Relaxed structures: PtNiAl2

In PtNiAl2, every Ni atom was replaced by Cu, Ru or Ir. Each began in the structure of PtNiAl2, and the atoms and the lattice relaxed within its symmetry.

PtNiAl2 (Fm-3m), relaxed in GAM (VASP):
{"group": "Fm-3m", "cell": {"a": 5.993}, "sites": [["Al", "8c", 0.25, 0.25, 0.25], ["Ni", "4a", 0, 0, 0], ["Pt", "4b", 0, 0, 0.5]]}

PtNiAl2 (Fm-3m), relaxed in r2SCAN+rVV10 (VASP):
{"group": "Fm-3m", "cell": {"a": 5.936}, "sites": [["Al", "8c", 0.25, 0.25, 0.25], ["Ni", "4a", 0, 0, 0], ["Pt", "4b", 0, 0, 0.5]]}

PtNiAl2 (Fm-3m), relaxed in BLYP (SIESTA):
{"group": "Fm-3m", "cell": {"a": 6.102}, "sites": [["Al", "8c", 0.25, 0.25, 0.25], ["Ni", "4a", 0, 0, 0], ["Pt", "4b", 0, 0, 0.5]]}

PtCuAl2 (Fm-3m), relaxed in GAM (VASP):
{"group": "Fm-3m", "cell": {"a": 6.08}, "sites": [["Al", "8c", 0.25, 0.25, 0.25], ["Cu", "4a", 0, 0, 0], ["Pt", "4b", 0, 0, 0.5]]}

PtCuAl2 (Fm-3m), relaxed in LDA (ABINIT):
{"group": "Fm-3m", "cell": {"a": 5.962}, "sites": [["Al", "8c", 0.25, 0.25, 0.25], ["Cu", "4a", 0, 0, 0], ["Pt", "4b", 0, 0, 0.5]]}

PtCuAl2 (Fm-3m), relaxed in r2SCAN+rVV10 (VASP):
{"group": "Fm-3m", "cell": {"a": 6.014}, "sites": [["Al", "8c", 0.25, 0.25, 0.25], ["Cu", "4a", 0, 0, 0], ["Pt", "4b", 0, 0, 0.5]]}

PtCuAl2 (Fm-3m), relaxed in HSE06 (VASP):
{"group": "Fm-3m", "cell": {"a": 6.038}, "sites": [["Al", "8c", 0.25, 0.25, 0.25], ["Cu", "4a", 0, 0, 0], ["Pt", "4b", 0, 0, 0.5]]}

PtCuAl2 (Fm-3m), relaxed in BLYP (SIESTA):
{"group": "Fm-3m", "cell": {"a": 6.183}, "sites": [["Al", "8c", 0.25, 0.25, 0.25], ["Cu", "4a", 0, 0, 0], ["Pt", "4b", 0, 0, 0.5]]}

PtRuAl2 (Fm-3m), relaxed in r2SCAN (VASP):
{"group": "Fm-3m", "cell": {"a": 6.007}, "sites": [["Al", "8c", 0.25, 0.25, 0.25], ["Pt", "4b", 0, 0, 0.5], ["Ru", "4a", 0, 0, 0]]}

PtRuAl2 (Fm-3m), relaxed in GAM (VASP):
{"group": "Fm-3m", "cell": {"a": 6.044}, "sites": [["Al", "8c", 0.25, 0.25, 0.25], ["Pt", "4b", 0, 0, 0.5], ["Ru", "4a", 0, 0, 0]]}

PtRuAl2 (Fm-3m), relaxed in LDA (ABINIT):
{"group": "Fm-3m", "cell": {"a": 5.948}, "sites": [["Al", "8c", 0.25, 0.25, 0.25], ["Pt", "4b", 0, 0, 0.5], ["Ru", "4a", 0, 0, 0]]}

PtIrAl2 (Fm-3m), unstable to distortion according to a learned potential, relaxed in PBEsol (VASP):
{"group": "Fm-3m", "cell": {"a": 6.059}, "sites": [["Al", "8c", 0.25, 0.25, 0.25], ["Ir", "4a", 0, 0, 0], ["Pt", "4b", 0, 0, 0.5]]}

PtIrAl2 (Fm-3m), unstable to distortion according to a learned potential, relaxed in GAM (VASP):
{"group": "Fm-3m", "cell": {"a": 6.1}, "sites": [["Al", "8c", 0.25, 0.25, 0.25], ["Ir", "4a", 0, 0, 0], ["Pt", "4b", 0, 0, 0.5]]}

PtIrAl2 (Fm-3m), unstable to distortion according to a learned potential, relaxed in LDA (ABINIT):
{"group": "Fm-3m", "cell": {"a": 6.01}, "sites": [["Al", "8c", 0.25, 0.25, 0.25], ["Ir", "4a", 0, 0, 0], ["Pt", "4b", 0, 0, 0.5]]}

PtRuAl2 (Fm-3m), held on the lattice of PtNiAl2, relaxed in r2SCAN (VASP):
{"group": "Fm-3m", "cell": {"a": 5.946}, "sites": [["Al", "8c", 0.25, 0.25, 0.25], ["Pt", "4b", 0, 0, 0.5], ["Ru", "4a", 0, 0, 0]]}

PtRuAl2 (Fm-3m), held on the lattice of PtNiAl2, relaxed in PBEsol (VASP):
{"group": "Fm-3m", "cell": {"a": 5.941}, "sites": [["Al", "8c", 0.25, 0.25, 0.25], ["Pt", "4b", 0, 0, 0.5], ["Ru", "4a", 0, 0, 0]]}

PtRuAl2 (Fm-3m), held on the lattice of PtNiAl2, relaxed in GAM (VASP):
{"group": "Fm-3m", "cell": {"a": 5.993}, "sites": [["Al", "8c", 0.25, 0.25, 0.25], ["Pt", "4b", 0, 0, 0.5], ["Ru", "4a", 0, 0, 0]]}

PtRuAl2 (Fm-3m), held on the lattice of PtNiAl2, relaxed in LDA (ABINIT):
{"group": "Fm-3m", "cell": {"a": 5.885}, "sites": [["Al", "8c", 0.25, 0.25, 0.25], ["Pt", "4b", 0, 0, 0.5], ["Ru", "4a", 0, 0, 0]]}
